La2InNiB2N2 (P-4m2)

La2InNiB2N2 was built from La2RhNiB2N2 (P-4m2) by replacing Rh by In.

How was it computed?
Our DFT code relaxed the cell in r2SCAN, with our DFT code's soft PAW datasets, plane waves to 500 eV, Gaussian smearing of 0.1 eV. A copy was also relaxed with the hybrid HSE06 (our DFT code), PBEsol (our DFT code) and the hybrid HISS+SOC (our DFT code).

Computing times, on virtual CPUs of a shared AMD EPYC server
Method | k-points | One run
r2SCAN (our DFT code) | 9×9×5 | 50 s on 1 CPU
PBEsol (our DFT code) | 9×9×5 | 29 s on 1 CPU
MS0 (VASP) | 9×9×5 | not given
SCAN (VASP) | 9×9×5 | not given
HSE06 (our DFT code) | 7×7×4 | 92 s on 2 CPUs
HISS+SOC (our DFT code) | 7×7×4 | 2.3 min on 8 CPUs
PBEsol+DMFT (w2dynamics) | 10×10×4 | not given
One run is the wall time to compute the 8-atom cell from scratch, at fixed geometry with those k-points, plus any analysis of its bands, orbitals and charges, which differs between methods. DMFT's k-points and times are for primitive cells, which can have fewer atoms, and one run covers its bands and all the iterations of its loop.

A machine-learned potential finds that this structure, once disturbed, distorts and gains at least 5 meV per atom. The properties listed below are for a state with no moment on Ni. HSE06 tends to make a metal's bands too wide and its moments too large, so a GGA is often nearer to measurement. HISS+SOC tends to make a metal's bands too wide and its moments too large, so a GGA is often nearer to measurement. HISS is a doubly range-separated hybrid on PBE, with exact exchange only at middle range. The density of states is a broadened average over interpolated bands, and can be 20% or more from the value at the Fermi level itself.

What does the calculation predict?
Method | Formation energy (eV/atom) | Volume per atom (Å³) | Density of states at E_F (states/eV per atom) | Highest phonon at Γ (cm⁻¹)
r2SCAN | −0.887 | 14.61 | 0.32 | n/a
HSE06 | −0.805 | 14.48 | 0.27 | 1090
PBEsol | −0.846 | 14.20 | 0.34 | 1056
HISS+SOC | n/a | 14.40 | 0.25 | n/a

It has no band gap in r2SCAN. It has none in HSE06 or HISS+SOC either. Dynamical mean-field theory (PBEsol+DMFT in w2dynamics; U = 8.9 eV and J = 0.93 eV on Ni d; a static U of 6 eV on N p; no 4f states) describes the paramagnet at 600 K. Such results depend on U and J, and some true Mott insulators stay metals. The paramagnet is a Fermi liquid. It has a mass enhancement of 1.1 and no large unscreened d moment.

What is known of its stability?
At 0 K, HSE06 finds it unstable against strain.

Where are the atoms?
data_La2InNiB2N2
_symmetry_space_group_name_H-M 'P-4m2'
_symmetry_Int_Tables_number 115
_cell_length_a 3.779
_cell_length_b 3.779
_cell_length_c 8.186
_cell_angle_alpha 90
_cell_angle_beta 90
_cell_angle_gamma 90
loop_
_atom_site_label
_atom_site_fract_x
_atom_site_fract_y
_atom_site_fract_z
B1 0.5 0 0.1795
N1 0.5 0 0.3552
Ni1 0 0 0
In1 0.5 0.5 0
La1 0 0.5 0.3366